Relaxed structures: InGaSe2

The amount of P in strained InGaSe2 was varied, by putting it in place of one Se atom (next to 3 Ga) in cells of 32 and 8 atoms. In each cell the atoms and the lattice normal to the strained plane relaxed.

InGaSe2 (P63mc), under -1.5% of biaxial strain in the (0001) plane, relaxed in r2SCAN+D3(BJ) (GPAW):
{"group": "P6_3mc", "cell": {"a": 3.831, "c": 16.659}, "sites": [["Ga", "2b", "1/3", "2/3", 0.8317], ["In", "2b", "1/3", "2/3", 0.6755], ["Se", "2b", "1/3", "2/3", 0.0933], ["Se", "2b", "1/3", "2/3", 0.3995]]}

P substituting for Se (next to 3 Ga) in InGaSe2 (P63mc), under -1.5% of biaxial strain in the (0001) plane, 6.25% P, spin-polarized, relaxed in PBE+D3(BJ) (Quantum ESPRESSO):
{"group": "P3m1", "cell": {"a": 7.663, "c": 16.257}, "sites": [["Ga", "1a", 0, 0, 0.8332], ["Ga", "1c", "2/3", "1/3", 0.3347], ["Ga", "3d", 0.0006, 0.5003, 0.8328], ["Ga", "3d", 0.1572, 0.3145, 0.3384], ["In", "1a", 0, 0, 0.6725], ["In", "1c", "2/3", "1/3", 0.174], ["In", "3d", 0.0011, 0.5006, 0.6716], ["In", "3d", 0.1666, 0.3332, 0.1768], ["P", "1a", 0, 0, 0.404], ["Se", "1a", 0, 0, 0.0899], ["Se", "1c", "2/3", "1/3", 0.5869], ["Se", "1c", "2/3", "1/3", 0.903], ["Se", "3d", 0.0015, 0.5007, 0.4016], ["Se", "3d", 0.0018, 0.5009, 0.0896], ["Se", "3d", 0.1659, 0.3317, 0.586], ["Se", "3d", 0.1667, 0.3334, 0.9037]]}

P substituting for Se (next to 3 Ga) in InGaSe2 (P63mc), under -1.5% of biaxial strain in the (0001) plane, 25% P, relaxed in PBE+D3(BJ) (Quantum ESPRESSO):
8
Lattice="-1.9157 3.3181 0 3.8314 0 0 0 0 -15.856" pbc="T T T"
Se 0 2.212 -14.326
Ga 1.916 1.106 -13.17
In 1.916 1.106 -10.549
Se 0 2.212 -9.142
P 1.916 1.106 -6.227
Ga 0 2.212 -5.586
In 0 2.212 -2.914
Se 1.916 1.106 -1.509

P substituting for Se (next to 3 Ga) in InGaSe2 (P63mc), under -1.5% of biaxial strain in the (0001) plane, 25% P, relaxed in r2SCAN+D3(BJ) (GPAW):
8
Lattice="-1.9157 3.3181 0 3.8314 0 0 0 0 -16.0313" pbc="T T T"
Se 0 2.212 -14.425
Ga 1.916 1.106 -13.294
In 1.916 1.106 -10.691
Se 0 2.212 -9.319
P 1.916 1.106 -6.247
Ga 0 2.212 -5.613
In 0 2.212 -2.954
Se 1.916 1.106 -1.582
